Relaxed structures: BaCu2O2

In BaCu2O2, a fraction x of the Ba atoms was replaced by Sr. Every composition used one cell of 10 atoms with 2 of these sites, and the atoms and the lattice relaxed.

BaCu2O2 (I41/amd), relaxed in AM05 (SIESTA):
{"group": "I4_1/amd", "origin": 2, "cell": {"a": 5.7, "c": 10.028}, "sites": [["Ba", "4b", 0, 0.25, 0.375], ["Cu", "8c", 0, 0, 0], ["O", "8e", 0, 0.25, 0.1152]]}

BaSrCu4O4 (I-4m2), relaxed in r2SCAN (VASP) (doubtful: two programs disagree under PBEsol):
{"group": "I-4m2", "cell": {"a": 5.61, "c": 9.932}, "sites": [["Ba", "2b", 0, 0, 0.5], ["Cu", "8i", 0, 0.2462, 0.1152], ["O", "4e", 0, 0, 0.2367], ["O", "4f", 0, 0.5, 0.5026], ["Sr", "2d", 0, 0.5, 0.75]]}

BaSrCu4O4 (I-4m2), relaxed in AM05 (SIESTA):
{"group": "I-4m2", "cell": {"a": 5.584, "c": 9.901}, "sites": [["Ba", "2b", 0, 0, 0.5], ["Cu", "8i", 0, 0.2428, 0.1118], ["O", "4e", 0, 0, 0.2371], ["O", "4f", 0, 0.5, 0.5049], ["Sr", "2d", 0, 0.5, 0.75]]}

SrCu2O2 (I41/amd), relaxed in AM05 (SIESTA):
{"group": "I4_1/amd", "origin": 2, "cell": {"a": 5.432, "c": 9.793}, "sites": [["Cu", "8c", 0, 0, 0], ["O", "8e", 0, 0.25, 0.1269], ["Sr", "4b", 0, 0.25, 0.375]]}
